Relaxed structures: Ga2PSb

The amount of Cd in Ga2PSb was varied, by putting it in place of one Ga atom (next to 1 P and 3 Sb) in cells of 28, 16 and 8 atoms. In each cell the atoms and the lattice relaxed.

Ga2PSb (R3m), relaxed in LDA (GPAW):
{"group": "R3m", "cell": {"a": 4.058, "c": 19.957}, "sites": [["Ga", "3a", 0, 0, 0.0067], ["Ga", "3a", 0, 0, 0.4927], ["P", "3a", 0, 0, 0.3749], ["Sb", "3a", 0, 0, 0.8757]]}

Cd substituting for Ga (next to 1 P and 3 Sb) in Ga2PSb (R3m), 7.14% Cd, relaxed in r2SCAN (VASP):
{"group": "R3", "cell": {"a": 10.803, "c": 20.469}, "sites": [["Cd", "3a", 0, 0, 0.3428], ["Ga", "3a", 0, 0, 0.8658], ["Ga", "9b", 0.0472, 0.8083, 0.0165], ["Ga", "9b", 0.0491, 0.8082, 0.5321], ["Ga", "9b", 0.1424, 0.4283, 0.8622], ["Ga", "9b", 0.1451, 0.4286, 0.348], ["P", "3a", 0, 0, 0.2224], ["P", "9b", 0.0493, 0.8105, 0.9011], ["P", "9b", 0.1438, 0.428, 0.2328], ["Sb", "3a", 0, 0, 0.7341], ["Sb", "9b", 0.0494, 0.806, 0.4034], ["Sb", "9b", 0.1399, 0.426, 0.7322]]}

Cd substituting for Ga (next to 1 P and 3 Sb) in Ga2PSb (R3m), 7.14% Cd, relaxed in PBEsol (VASP):
{"group": "R3", "cell": {"a": 10.757, "c": 20.421}, "sites": [["Cd", "3a", 0, 0, 0.3421], ["Ga", "3a", 0, 0, 0.8661], ["Ga", "9b", 0.0473, 0.8081, 0.0165], ["Ga", "9b", 0.0492, 0.8083, 0.5323], ["Ga", "9b", 0.1421, 0.4279, 0.8623], ["Ga", "9b", 0.1454, 0.4285, 0.3477], ["P", "3a", 0, 0, 0.2221], ["P", "9b", 0.0493, 0.8105, 0.9011], ["P", "9b", 0.1439, 0.428, 0.2326], ["Sb", "3a", 0, 0, 0.7344], ["Sb", "9b", 0.0492, 0.8071, 0.4035], ["Sb", "9b", 0.1397, 0.4257, 0.7325]]}

Cd substituting for Ga (next to 1 P and 3 Sb) in Ga2PSb (R3m), 7.14% Cd, relaxed in LDA (CP2K):
{"group": "R3", "cell": {"a": 10.688, "c": 20.245}, "sites": [["Cd", "3a", 0, 0, 0.0855], ["Ga", "3a", 0, 0, 0.5629], ["Ga", "9b", 0.0476, 0.2387, 0.233], ["Ga", "9b", 0.0497, 0.238, 0.7472], ["Ga", "9b", 0.1415, 0.7136, 0.0785], ["Ga", "9b", 0.1416, 0.7159, 0.5632], ["P", "3a", 0, 0, 0.2059], ["P", "9b", 0.0491, 0.2386, 0.8627], ["P", "9b", 0.1438, 0.7159, 0.1942], ["Sb", "3a", 0, 0, 0.6945], ["Sb", "9b", 0.047, 0.2406, 0.3629], ["Sb", "9b", 0.1396, 0.7161, 0.692]]}

Cd substituting for Ga (next to 1 P and 3 Sb) in Ga2PSb (R3m), 12.5% Cd, relaxed in r2SCAN (VASP):
{"group": "R3m", "cell": {"a": 8.151, "c": 20.699}, "sites": [["Cd", "3a", 0, 0, 0.9837], ["Ga", "3a", 0, 0, 0.508], ["Ga", "9b", 0.0007, 0.5004, 0.5067], ["Ga", "9b", 0.1674, 0.3348, 0.3256], ["P", "3a", 0, 0, 0.8666], ["P", "9b", 0.0001, 0.5, 0.8771], ["Sb", "3a", 0, 0, 0.3771], ["Sb", "9b", 0.0026, 0.5013, 0.3789]]}

Cd substituting for Ga (next to 1 P and 3 Sb) in Ga2PSb (R3m), 12.5% Cd, relaxed in PBEsol (VASP):
{"group": "R3m", "cell": {"a": 8.11, "c": 20.66}, "sites": [["Cd", "3a", 0, 0, 0.4819], ["Ga", "3a", 0, 0, 0.0081], ["Ga", "9b", 0.1671, 0.3341, 0.3402], ["Ga", "9b", 0.1677, 0.3355, 0.8257], ["P", "3a", 0, 0, 0.3652], ["P", "9b", 0.1667, 0.3334, 0.7106], ["Sb", "3a", 0, 0, 0.8776], ["Sb", "9b", 0.1669, 0.3337, 0.2125]]}

Cd substituting for Ga (next to 1 P and 3 Sb) in Ga2PSb (R3m), 12.5% Cd, relaxed in LDA (GPAW):
{"group": "R3m", "cell": {"a": 8.062, "c": 20.472}, "sites": [["Cd", "3a", 0, 0, 0.0168], ["Ga", "3a", 0, 0, 0.4925], ["Ga", "9b", 0.0005, 0.5003, 0.4937], ["Ga", "9b", 0.002, 0.501, 0.007], ["P", "3a", 0, 0, 0.1334], ["P", "9b", 0.1667, 0.3334, 0.4564], ["Sb", "3a", 0, 0, 0.6225], ["Sb", "9b", 0.0003, 0.5001, 0.6212]]}

Cd substituting for Ga (next to 1 P and 3 Sb) in Ga2PSb (R3m), 25% Cd, relaxed in r2SCAN (VASP):
8
Lattice="-2.0141 -3.4885 0 4.0282 0 0 -2.0141 1.1628 14.2679" pbc="T T T"
P 0 -2.326 0.698
Cd 0 -2.326 3.207
Sb 2.014 -1.163 4.777
Ga -2.014 -1.163 7.43
P 0 0 8.164
Ga 0 0 10.515
Sb 0 -2.326 11.588
Ga 0 -2.326 14.259

Cd substituting for Ga (next to 1 P and 3 Sb) in Ga2PSb (R3m), 25% Cd, relaxed in PBEsol (VASP):
8
Lattice="-2.0025 -3.4685 0 4.005 0 0 -2.0025 1.1562 14.2248" pbc="T T T"
Ga 0 0 0.006
P 0 -2.312 0.709
Cd 0 -2.312 3.2
Sb 2.003 -1.156 4.753
Ga -2.003 -1.156 7.397
P 0 0 8.128
Ga 0 0 10.47
Sb 0 -2.312 11.567

Cd substituting for Ga (next to 1 P and 3 Sb) in Ga2PSb (R3m), 25% Cd, relaxed in LDA (CP2K):
8
Lattice="-1.9924 -3.4509 0 3.9848 0 0 -1.9924 1.1503 14.0934" pbc="T T T"
Ga 0 0 0
P 0 -2.301 0.7
Cd 0 -2.301 3.177
Sb 1.992 -1.15 4.706
Ga -1.992 -1.15 7.328
P 0 0 8.055
Ga 0 0 10.385
Sb 0 -2.301 11.453
